Crystal record: Cs4STe (R-3m)

This crystal was built from Rb4STe (R-3m) by replacing Rb by Cs.

How was it computed?
We optimised the atoms and lattice with plane-wave r2SCAN in VASP, keeping the symmetry. For comparison we relaxed it with the hybrid HSE06 (VASP), PBEsol (VASP) and the machine-learned potential PET-OMat-S.

Computing times, on virtual CPUs of a shared Intel Xeon server
Method | k-points | One run
r2SCAN (VASP) | 5×5×5 | not given
PBEsol (VASP) | 5×5×5 | not given
r2SCAN+D3(BJ) (GPAW) | 5×5×5 | 8.7 min on 2 CPUs
TASK (GPAW) | 5×5×5 | 9 min on 2 CPUs
PBEsol0 (VASP) | 3×3×3 | not given
HSE06 (VASP) | 3×3×3 | not given
PET-OMat-S | n/a | under 1 s on 1 CPU
One run is the wall time to compute the 6-atom cell from scratch, at fixed geometry with those k-points, plus any analysis of its bands, orbitals and charges, which differs between methods. Semilocal runs correct the energies, forces and stresses of PBEsol0 (VASP) and HSE06 (VASP) for a coarse k-mesh, and a single run's time leaves them out.

Spin-orbit coupling is left out of the properties listed below, though the crystal holds Te. The formation energy's elemental references include the S8 molecule. The HSE06 k-mesh is coarse, which can put its gap about 0.05 eV off.

What does the calculation predict?
Property | r2SCAN | HSE06 | PBEsol | PET-OMat-S
Band gap (eV) | 2.15 | 2.58 | 1.85 | n/a
Formation energy (eV/atom) | −1.219 | −1.098 | −1.033 | −1.023
Volume per atom (Å³) | 52.50 | 52.48 | 49.66 | 53.47
Mean static permittivity | n/a | n/a | 7.1 | n/a
Bulk modulus (GPa) | n/a | n/a | 13 | 11
Harmonic-mean electron mass (m_e) | 0.344 | 0.338 | 0.323 | n/a
Harmonic-mean hole mass (m_e) | n/a | 2.34 | n/a | n/a
Mean electronic permittivity | n/a | n/a | 3.68 | n/a

In r2SCAN the gap is indirect; the valence edge is mainly Te p. TASK in the program GPAW disagrees on the band gap, giving 4.30 eV. The hybrid PBEsol0 in the program VASP disagrees on the band gap, giving 3.30 eV.

What is known of its stability?
At 0 K, r2SCAN finds no imaginary vibration at the zone centre.

Where are the atoms?
The crystal is trigonal (R-3m). Its primitive cell in POSCAR format:
Cs4STe
1.0
6.0504 0 0
-3.0252 -5.2398 0
0 3.4932 -9.9368
S Cs Te
1 4 1
Direct
0.5 0 0.5
0.8692 0.7384 0.6077
0.1308 0.2616 0.3923
0.6178 0.2357 0.8535
0.3822 0.7643 0.1465
0 0 0